Hexagonal ScAlSi from first principles

The starting structure is a calculated one from the Open Quantum Materials Database.

How was it computed?
Our DFT code relaxed the cell in r2SCAN, with our DFT code's soft PAW datasets, plane waves to 500 eV, Gaussian smearing of 0.1 eV. A copy was also relaxed with PBEsol (our DFT code), the machine-learned potential PET-OMAD-S and SG4 (VASP).

Computing times, on virtual CPUs of a shared AMD EPYC server
Method | k-points | One run
r2SCAN (our DFT code) | 6×6×9 | 37 s on 1 CPU
PBEsol (our DFT code) | 6×6×9 | 19 s on 1 CPU
SG4 (VASP) | 6×6×9 | not given
r2SCAN+SOC (VASP) | 6×6×9 | not given
HSE06 (our DFT code) | 6×6×9 | 44 s on 6 CPUs
PET-OMAD-S | n/a | under 1 s on 1 CPU
One run is the wall time to compute the 9-atom cell from scratch, at fixed geometry with those k-points, plus any analysis of its bands, orbitals and charges, which differs between methods.

The resistivity is only the part that phonons cause in a perfect, ordered crystal, by the Boltzmann equation with harmonic phonons and no thermal expansion. In tests, half of 74 compounds measured 1.1 to 2 times r2SCAN's value, or 1.2 to 2.1 times PBEsol's, in part from their defects. A quarter measured more, carbides often several times as much, and a few about a third less than was computed. The mean over directions is the inverse of the mean conductivity, and is near a polycrystal's value. SG4 is a GGA for solids, built on the semiclassical atom's expansion to fourth order. The density of states is a broadened average over interpolated bands, and can be 20% or more from the value at the Fermi level itself.

Where are the atoms?
The crystal is hexagonal, P-62m (No. 189), with a = 6.779 Å, c = 3.858 Å. Its sites are Al 3g (0, 0.7407, 1/2); Si 1a (0, 0, 0), 2d (1/3, 2/3, 1/2); Sc 3f (0, 0.3897, 0).

What does the calculation predict?
Property | r2SCAN | PBEsol | PET-OMAD-S | SG4
Formation energy (eV/atom) | −0.581 | −0.604 | −0.602 | −0.630
Volume per atom (Å³) | 17.06 | 16.77 | 16.77 | 16.78
Resistivity from phonons at 300 K (mean over directions), in μΩ cm | 62.5 | 60.2 | n/a | n/a
Bulk modulus (GPa) | n/a | 102 | 95 | n/a
Density of states at E_F (states/eV per atom) | 0.40 | 0.43 | n/a | 0.43
Shear modulus (GPa) | n/a | 65 | 51 | n/a

It has no band gap in r2SCAN. It has none in HSE06 either.

What is known of its stability?
At 0 K, r2SCAN finds no imaginary vibration in a supercell of 144 atoms.